Relaxed structures: Ti3AuIn2

Biaxial strain was applied to Ti3AuIn2 in the (001) plane. Positive strain is tensile. Indices refer to the conventional cell of the ordered crystal (P4/mmm). The atoms and the rest of the lattice relaxed, so that the only stress is the imposed one.

Ti3AuIn2 (P4/mmm), relaxed in rMS-RPBEl (VASP):
{"group": "P4/mmm", "cell": {"a": 2.985, "c": 12.321}, "sites": [["Au", "1d", 0.5, 0.5, 0.5], ["In", "2h", 0.5, 0.5, 0.1735], ["Ti", "1a", 0, 0, 0], ["Ti", "2g", 0, 0, 0.3474]]}

Ti3AuIn2 (P4/mmm), -3% biaxial strain in the (001) plane, relaxed in r2SCAN (VASP):
{"group": "P4/mmm", "cell": {"a": 2.89, "c": 12.759}, "sites": [["Au", "1d", 0.5, 0.5, 0.5], ["In", "2h", 0.5, 0.5, 0.1726], ["Ti", "1a", 0, 0, 0], ["Ti", "2g", 0, 0, 0.3446]]}

Ti3AuIn2 (P4/mmm), -3% biaxial strain in the (001) plane, relaxed in PBEsol (VASP):
{"group": "P4/mmm", "cell": {"a": 2.866, "c": 12.618}, "sites": [["Au", "1d", 0.5, 0.5, 0.5], ["In", "2h", 0.5, 0.5, 0.1724], ["Ti", "1a", 0, 0, 0], ["Ti", "2g", 0, 0, 0.3446]]}

Ti3AuIn2 (P4/mmm), -3% biaxial strain in the (001) plane, relaxed in rMS-RPBEl (VASP):
{"group": "P4/mmm", "cell": {"a": 2.896, "c": 12.732}, "sites": [["Au", "1d", 0.5, 0.5, 0.5], ["In", "2h", 0.5, 0.5, 0.1731], ["Ti", "1a", 0, 0, 0], ["Ti", "2g", 0, 0, 0.3457]]}

Ti3AuIn2 (P4/mmm), -1.5% biaxial strain in the (001) plane, relaxed in r2SCAN (VASP):
{"group": "P4/mmm", "cell": {"a": 2.935, "c": 12.54}, "sites": [["Au", "1d", 0.5, 0.5, 0.5], ["In", "2h", 0.5, 0.5, 0.173], ["Ti", "1a", 0, 0, 0], ["Ti", "2g", 0, 0, 0.3458]]}

Ti3AuIn2 (P4/mmm), -1.5% biaxial strain in the (001) plane, relaxed in PBEsol (VASP):
{"group": "P4/mmm", "cell": {"a": 2.91, "c": 12.398}, "sites": [["Au", "1d", 0.5, 0.5, 0.5], ["In", "2h", 0.5, 0.5, 0.1729], ["Ti", "1a", 0, 0, 0], ["Ti", "2g", 0, 0, 0.3459]]}

Ti3AuIn2 (P4/mmm), -1.5% biaxial strain in the (001) plane, relaxed in rMS-RPBEl (VASP):
{"group": "P4/mmm", "cell": {"a": 2.941, "c": 12.493}, "sites": [["Au", "1d", 0.5, 0.5, 0.5], ["In", "2h", 0.5, 0.5, 0.1729], ["Ti", "1a", 0, 0, 0], ["Ti", "2g", 0, 0, 0.3467]]}

Ti3AuIn2 (P4/mmm), +1.5% biaxial strain in the (001) plane, relaxed in r2SCAN (VASP):
{"group": "P4/mmm", "cell": {"a": 3.024, "c": 12.142}, "sites": [["Au", "1d", 0.5, 0.5, 0.5], ["In", "2h", 0.5, 0.5, 0.1734], ["Ti", "1a", 0, 0, 0], ["Ti", "2g", 0, 0, 0.3469]]}

Ti3AuIn2 (P4/mmm), +1.5% biaxial strain in the (001) plane, relaxed in PBEsol (VASP):
{"group": "P4/mmm", "cell": {"a": 2.998, "c": 11.988}, "sites": [["Au", "1d", 0.5, 0.5, 0.5], ["In", "2h", 0.5, 0.5, 0.1731], ["Ti", "1a", 0, 0, 0], ["Ti", "2g", 0, 0, 0.3466]]}

Ti3AuIn2 (P4/mmm), +1.5% biaxial strain in the (001) plane, relaxed in rMS-RPBEl (VASP):
{"group": "P4/mmm", "cell": {"a": 3.03, "c": 12.142}, "sites": [["Au", "1d", 0.5, 0.5, 0.5], ["In", "2h", 0.5, 0.5, 0.1741], ["Ti", "1a", 0, 0, 0], ["Ti", "2g", 0, 0, 0.3479]]}

Ti3AuIn2 (P4/mmm), +3% biaxial strain in the (001) plane, relaxed in r2SCAN (VASP):
{"group": "P4/mmm", "cell": {"a": 3.069, "c": 11.924}, "sites": [["Au", "1d", 0.5, 0.5, 0.5], ["In", "2h", 0.5, 0.5, 0.1736], ["Ti", "1a", 0, 0, 0], ["Ti", "2g", 0, 0, 0.3469]]}

Ti3AuIn2 (P4/mmm), +3% biaxial strain in the (001) plane, relaxed in PBEsol (VASP):
{"group": "P4/mmm", "cell": {"a": 3.043, "c": 11.764}, "sites": [["Au", "1d", 0.5, 0.5, 0.5], ["In", "2h", 0.5, 0.5, 0.1733], ["Ti", "1a", 0, 0, 0], ["Ti", "2g", 0, 0, 0.3467]]}

Ti3AuIn2 (P4/mmm), +3% biaxial strain in the (001) plane, relaxed in rMS-RPBEl (VASP):
{"group": "P4/mmm", "cell": {"a": 3.075, "c": 11.93}, "sites": [["Au", "1d", 0.5, 0.5, 0.5], ["In", "2h", 0.5, 0.5, 0.1748], ["Ti", "1a", 0, 0, 0], ["Ti", "2g", 0, 0, 0.3484]]}

Ti3AuIn2 (P4/mmm), +3% biaxial strain in the (001) plane, other dimensions held, relaxed in r2SCAN (VASP):
{"group": "P4/mmm", "cell": {"a": 3.069, "c": 12.329}, "sites": [["Au", "1d", 0.5, 0.5, 0.5], ["In", "2h", 0.5, 0.5, 0.1742], ["Ti", "1a", 0, 0, 0], ["Ti", "2g", 0, 0, 0.3484]]}

Ti3AuIn2 (P4/mmm), +3% biaxial strain in the (001) plane, other dimensions held, relaxed in PBEsol (VASP):
{"group": "P4/mmm", "cell": {"a": 3.043, "c": 12.184}, "sites": [["Au", "1d", 0.5, 0.5, 0.5], ["In", "2h", 0.5, 0.5, 0.1739], ["Ti", "1a", 0, 0, 0], ["Ti", "2g", 0, 0, 0.3482]]}

Ti3AuIn2 (P4/mmm), +3% biaxial strain in the (001) plane, other dimensions held, relaxed in rMS-RPBEl (VASP):
{"group": "P4/mmm", "cell": {"a": 3.075, "c": 12.321}, "sites": [["Au", "1d", 0.5, 0.5, 0.5], ["In", "2h", 0.5, 0.5, 0.1735], ["Ti", "1a", 0, 0, 0], ["Ti", "2g", 0, 0, 0.3484]]}
